Orthorhombic In5GaSb6 from first principles

The starting structure is that of InSb (F-43m), with 1/6 of the In replaced by Ga in one ordered arrangement.

How was it computed?
The geometry is from r2SCAN (our DFT code, 500 eV cutoff) under symmetry constraints. Single-point runs followed with the hybrid HSE06 (VASP).

Computing times, on virtual CPUs of a shared AMD EPYC server
Method | k-points | One run
r2SCAN (our DFT code) | 4×4×4 | 2.1 min on 1 CPU
r2SCAN+D3(BJ) (our DFT code) | 4×4×4 | 50 s on 1 CPU
TASK (VASP) | 4×4×4 | not given
PBE0 (VASP) | 2×2×2 | not given
HSE06 (VASP) | 2×2×2 | not given
One run is the wall time to compute the 12-atom cell from scratch, at fixed geometry with those k-points, plus any analysis of its bands, orbitals and charges, which differs between methods.

Spin-orbit coupling is left out of the properties listed below, though the crystal holds Sb. For the thermal conductivity, force constants were fitted to randomly displaced supercells, with k-meshes of their own, for the phonons' Boltzmann equation with three-phonon, four-phonon and isotope scattering. The crystal is perfect, ordered and at its 0 K volume, and conduction and scattering by electrons are left out. With r2SCAN or PBEsol, half of about 90 measured crystals came within a fifth and nine in ten within a factor of 2, not counting the softest and most anharmonic, for which no value is given. Where a gap was too narrow for Born charges, long-range dipole forces are left out, which in tests changed a value by up to about 10%. A random alloy can conduct several times less than an ordered one, and tens of times less if its masses differ widely. A learned potential lacks long-range dipole forces, and is typically 10 to 25% from DFT.

Where are the atoms?
data_In5GaSb6
_symmetry_space_group_name_H-M 'C222'
_symmetry_Int_Tables_number 21
_cell_length_a 6.486
_cell_length_b 19.439
_cell_length_c 6.487
_cell_angle_alpha 90
_cell_angle_beta 90
_cell_angle_gamma 90
loop_
_atom_site_label
_atom_site_fract_x
_atom_site_fract_y
_atom_site_fract_z
Ga1 0 0.5 0
In1 0 0.166 0
In2 0 0.3363 0.5
In3 0 0 0.5
Sb1 0.2594 0.0795 0.2386
Sb2 0.25 0.25 0.7452

What does the calculation predict?
Property | r2SCAN | HSE06
Band gap (eV) | 0.04 | 0.31
Formation energy (eV/atom) | −0.235 | n/a
Volume per atom (Å³) | 34.08 | n/a
Mean lattice thermal conductivity at 300 K (W/(m K)) | 11.1 | n/a

The r2SCAN gap is so narrow that the bands may be crossed or inverted. PBE0 typically makes a semiconductor's gap 0.5 eV too wide. The hybrid PBE0 in the program VASP disagrees on the band gap, giving 0.80 eV. PBEsol in our DFT code disagrees on the formation energy, giving −0.077 eV/atom.

What is known of its stability?
At 0 K, r2SCAN finds no imaginary vibration at the zone centre.